Relaxed structures: Mg3Zn2O5

One point defect at a time was put into Mg3Zn2O5: Zn-on-Mg antisite (site 1 of 2); Mg vacancy (site 2 of 2); Zn vacancy. The perfect cell has 40 atoms. Its lattice was held, and the atoms relaxed.

A neutral Zn-on-Mg antisite (site 1 of 2) in Mg3Zn2O5 (R-3m), 40-atom cell, relaxed in PBE:
{"group": "R-3m", "cell": {"a": 6.069, "c": 36.996}, "sites": [["Mg", "6c", 0, 0, 0.1998], ["Mg", "9e", 0, 0.5, 0], ["Mg", "18h", 0.0003, 0.5002, 0.8003], ["O", "3b", 0, 0, 0.5], ["O", "6c", 0, 0, 0.1013], ["O", "6c", 0, 0, 0.3011], ["O", "9d", 0, 0.5, 0.5], ["O", "18h", 0.0003, 0.5002, 0.8986], ["O", "18h", 0.0035, 0.5017, 0.3004], ["Zn", "3a", 0, 0, 0], ["Zn", "6c", 0, 0, 0.4009], ["Zn", "18h", 0.0001, 0.5001, 0.5999]]}

A neutral Mg vacancy (site 2 of 2) in Mg3Zn2O5 (R-3m), 40-atom cell, spin-polarized, relaxed in PBE:
{"group": "R3m", "cell": {"a": 6.069, "c": 36.996}, "sites": [["Mg", "3a", 0, 0, 0.7985], ["Mg", "3a", 0, 0, 0.9997], ["Mg", "9b", 0.0016, 0.5008, 0.0002], ["Mg", "9b", 0.0068, 0.5034, 0.8022], ["Mg", "9b", 0.1682, 0.3365, 0.5323], ["O", "3a", 0, 0, 0.1012], ["O", "3a", 0, 0, 0.3005], ["O", "3a", 0, 0, 0.5004], ["O", "3a", 0, 0, 0.699], ["O", "3a", 0, 0, 0.899], ["O", "9b", 0.0009, 0.5004, 0.6987], ["O", "9b", 0.0017, 0.5009, 0.3011], ["O", "9b", 0.0023, 0.5011, 0.1003], ["O", "9b", 0.0169, 0.5085, 0.4983], ["O", "9b", 0.1783, 0.3567, 0.2351], ["Zn", "3a", 0, 0, 0.4011], ["Zn", "3a", 0, 0, 0.6016], ["Zn", "9b", 0.1672, 0.3344, 0.7336], ["Zn", "9b", 0.17, 0.3401, 0.9312]]}
